Relaxed structures: NbCrN

In NbCrN, one N atom in 8 was replaced by B, P or Se. All runs used one cell of 24 atoms, in which the atoms and the lattice relaxed.

B substituting for N in NbCrN (P4/nmm), 1 in 8, relaxed in r2SCAN:
{"group": "I4mm", "cell": {"a": 6.056, "c": 14.705}, "sites": [["B", "2a", 0, 0, 0.1791], ["Cr", "2a", 0, 0, 0.0383], ["Cr", "2a", 0, 0, 0.5422], ["Cr", "4b", 0, 0.5, 0.0418], ["Cr", "8c", 0.2496, 0.2496, 0.4582], ["N", "2a", 0, 0, 0.683], ["N", "4b", 0, 0.5, 0.1804], ["N", "8c", 0.2487, 0.2487, 0.8207], ["Nb", "2a", 0, 0, 0.3343], ["Nb", "2a", 0, 0, 0.8385], ["Nb", "4b", 0, 0.5, 0.3391], ["Nb", "8c", 0.25, 0.25, 0.6616]]}

B substituting for N in NbCrN (P4/nmm), 1 in 8, relaxed in PBEsol:
{"group": "I4mm", "cell": {"a": 6.033, "c": 14.548}, "sites": [["B", "2a", 0, 0, 0.1787], ["Cr", "2a", 0, 0, 0.0383], ["Cr", "2a", 0, 0, 0.5425], ["Cr", "4b", 0, 0.5, 0.0423], ["Cr", "8c", 0.2497, 0.2497, 0.4579], ["N", "2a", 0, 0, 0.6819], ["N", "4b", 0, 0.5, 0.1801], ["N", "8c", 0.249, 0.249, 0.821], ["Nb", "2a", 0, 0, 0.3334], ["Nb", "2a", 0, 0, 0.8367], ["Nb", "4b", 0, 0.5, 0.3374], ["Nb", "8c", 0.2495, 0.2495, 0.6633]]}

B substituting for N in NbCrN (P4/nmm), 1 in 8, relaxed in r2SCAN+SOC:
{"group": "I4mm", "cell": {"a": 6.055, "c": 14.709}, "sites": [["B", "2a", 0, 0, 0.1791], ["Cr", "2a", 0, 0, 0.0383], ["Cr", "2a", 0, 0, 0.5421], ["Cr", "4b", 0, 0.5, 0.0418], ["Cr", "8c", 0.2496, 0.2496, 0.4582], ["N", "2a", 0, 0, 0.6831], ["N", "4b", 0, 0.5, 0.1804], ["N", "8c", 0.2486, 0.2486, 0.8207], ["Nb", "2a", 0, 0, 0.3343], ["Nb", "2a", 0, 0, 0.8385], ["Nb", "4b", 0, 0.5, 0.3392], ["Nb", "8c", 0.2499, 0.2499, 0.6615]]}

B substituting for N in NbCrN (P4/nmm), 1 in 8, relaxed in HSE06:
{"group": "I4mm", "cell": {"a": 6.009, "c": 14.638}, "sites": [["B", "2a", 0, 0, 0.1786], ["Cr", "2a", 0, 0, 0.0376], ["Cr", "2a", 0, 0, 0.5418], ["Cr", "4b", 0, 0.5, 0.0412], ["Cr", "8c", 0.25, 0.25, 0.4588], ["N", "2a", 0, 0, 0.6841], ["N", "4b", 0, 0.5, 0.181], ["N", "8c", 0.2487, 0.2487, 0.8202], ["Nb", "2a", 0, 0, 0.3342], ["Nb", "2a", 0, 0, 0.8388], ["Nb", "4b", 0, 0.5, 0.3392], ["Nb", "8c", 0.2494, 0.2494, 0.6616]]}

P substituting for N in NbCrN (P4/nmm), 1 in 8, relaxed in r2SCAN:
{"group": "I4mm", "cell": {"a": 6.111, "c": 14.964}, "sites": [["Cr", "2a", 0, 0, 0.0363], ["Cr", "2a", 0, 0, 0.5436], ["Cr", "4b", 0, 0.5, 0.04], ["Cr", "8c", 0.247, 0.247, 0.9577], ["N", "2a", 0, 0, 0.6862], ["N", "4b", 0, 0.5, 0.1766], ["N", "8c", 0.2496, 0.2496, 0.8224], ["Nb", "2a", 0, 0, 0.3495], ["Nb", "2a", 0, 0, 0.8412], ["Nb", "4b", 0, 0.5, 0.3382], ["Nb", "8c", 0.2351, 0.2351, 0.6564], ["P", "2a", 0, 0, 0.1873]]}

P substituting for N in NbCrN (P4/nmm), 1 in 8, relaxed in PBEsol:
{"group": "I4mm", "cell": {"a": 6.095, "c": 14.736}, "sites": [["Cr", "2a", 0, 0, 0.0357], ["Cr", "2a", 0, 0, 0.544], ["Cr", "4b", 0, 0.5, 0.0406], ["Cr", "8c", 0.2468, 0.2468, 0.9574], ["N", "2a", 0, 0, 0.6856], ["N", "4b", 0, 0.5, 0.1767], ["N", "8c", 0.2497, 0.2497, 0.822], ["Nb", "2a", 0, 0, 0.3486], ["Nb", "2a", 0, 0, 0.8393], ["Nb", "4b", 0, 0.5, 0.3357], ["Nb", "8c", 0.2346, 0.2346, 0.6592], ["P", "2a", 0, 0, 0.1861]]}

P substituting for N in NbCrN (P4/nmm), 1 in 8, relaxed in r2SCAN+SOC:
{"group": "I4mm", "cell": {"a": 6.112, "c": 14.965}, "sites": [["Cr", "2a", 0, 0, 0.0362], ["Cr", "2a", 0, 0, 0.5435], ["Cr", "4b", 0, 0.5, 0.0401], ["Cr", "8c", 0.2472, 0.2472, 0.9577], ["N", "2a", 0, 0, 0.6862], ["N", "4b", 0, 0.5, 0.1766], ["N", "8c", 0.2495, 0.2495, 0.8224], ["Nb", "2a", 0, 0, 0.3494], ["Nb", "2a", 0, 0, 0.8412], ["Nb", "4b", 0, 0.5, 0.3382], ["Nb", "8c", 0.2351, 0.2351, 0.6564], ["P", "2a", 0, 0, 0.1872]]}

P substituting for N in NbCrN (P4/nmm), 1 in 8, relaxed in HSE06:
{"group": "I4mm", "cell": {"a": 6.064, "c": 14.897}, "sites": [["Cr", "2a", 0, 0, 0.0362], ["Cr", "2a", 0, 0, 0.5433], ["Cr", "4b", 0, 0.5, 0.0395], ["Cr", "8c", 0.2471, 0.2471, 0.9582], ["N", "2a", 0, 0, 0.6865], ["N", "4b", 0, 0.5, 0.1772], ["N", "8c", 0.2499, 0.2499, 0.3216], ["Nb", "2a", 0, 0, 0.3502], ["Nb", "2a", 0, 0, 0.8414], ["Nb", "4b", 0, 0.5, 0.3379], ["Nb", "8c", 0.2346, 0.2346, 0.6564], ["P", "2a", 0, 0, 0.1879]]}

Se substituting for N in NbCrN (P4/nmm), 1 in 8, relaxed in r2SCAN:
{"group": "I4mm", "cell": {"a": 5.939, "c": 18.951}, "sites": [["Cr", "2a", 0, 0, 0.0299], ["Cr", "2a", 0, 0, 0.5255], ["Cr", "4b", 0, 0.5, 0.0286], ["Cr", "8c", 0.2481, 0.2481, 0.4649], ["N", "2a", 0, 0, 0.6316], ["N", "4b", 0, 0.5, 0.1355], ["N", "8c", 0.2481, 0.2481, 0.8568], ["Nb", "2a", 0, 0, 0.3682], ["Nb", "2a", 0, 0, 0.8736], ["Nb", "4b", 0, 0.5, 0.373], ["Nb", "8c", 0.2491, 0.2491, 0.1229], ["Se", "2a", 0, 0, 0.2186]]}

Se substituting for N in NbCrN (P4/nmm), 1 in 8, relaxed in PBEsol:
{"group": "I4mm", "cell": {"a": 5.916, "c": 18.584}, "sites": [["Cr", "2a", 0, 0, 0.0301], ["Cr", "2a", 0, 0, 0.525], ["Cr", "4b", 0, 0.5, 0.0287], ["Cr", "8c", 0.2488, 0.2488, 0.4649], ["N", "2a", 0, 0, 0.6299], ["N", "4b", 0, 0.5, 0.1365], ["N", "8c", 0.2485, 0.2485, 0.8565], ["Nb", "2a", 0, 0, 0.3673], ["Nb", "2a", 0, 0, 0.8708], ["Nb", "4b", 0, 0.5, 0.3702], ["Nb", "8c", 0.2492, 0.2492, 0.1253], ["Se", "2a", 0, 0, 0.2192]]}

Se substituting for N in NbCrN (P4/nmm), 1 in 8, relaxed in r2SCAN+SOC:
{"group": "I4mm", "cell": {"a": 5.939, "c": 18.948}, "sites": [["Cr", "2a", 0, 0, 0.0299], ["Cr", "2a", 0, 0, 0.5257], ["Cr", "4b", 0, 0.5, 0.0286], ["Cr", "8c", 0.2481, 0.2481, 0.4649], ["N", "2a", 0, 0, 0.6321], ["N", "4b", 0, 0.5, 0.1355], ["N", "8c", 0.2481, 0.2481, 0.8567], ["Nb", "2a", 0, 0, 0.3682], ["Nb", "2a", 0, 0, 0.8736], ["Nb", "4b", 0, 0.5, 0.373], ["Nb", "8c", 0.2492, 0.2492, 0.1228], ["Se", "2a", 0, 0, 0.2186]]}

Se substituting for N in NbCrN (P4/nmm), 1 in 8, relaxed in HSE06:
{"group": "I4mm", "cell": {"a": 5.891, "c": 19.072}, "sites": [["Cr", "2a", 0, 0, 0.0291], ["Cr", "2a", 0, 0, 0.5256], ["Cr", "4b", 0, 0.5, 0.0282], ["Cr", "8c", 0.2481, 0.2481, 0.4653], ["N", "2a", 0, 0, 0.633], ["N", "4b", 0, 0.5, 0.1343], ["N", "8c", 0.248, 0.248, 0.8573], ["Nb", "2a", 0, 0, 0.3689], ["Nb", "2a", 0, 0, 0.8752], ["Nb", "4b", 0, 0.5, 0.3749], ["Nb", "8c", 0.2499, 0.2499, 0.6213], ["Se", "2a", 0, 0, 0.2181]]}
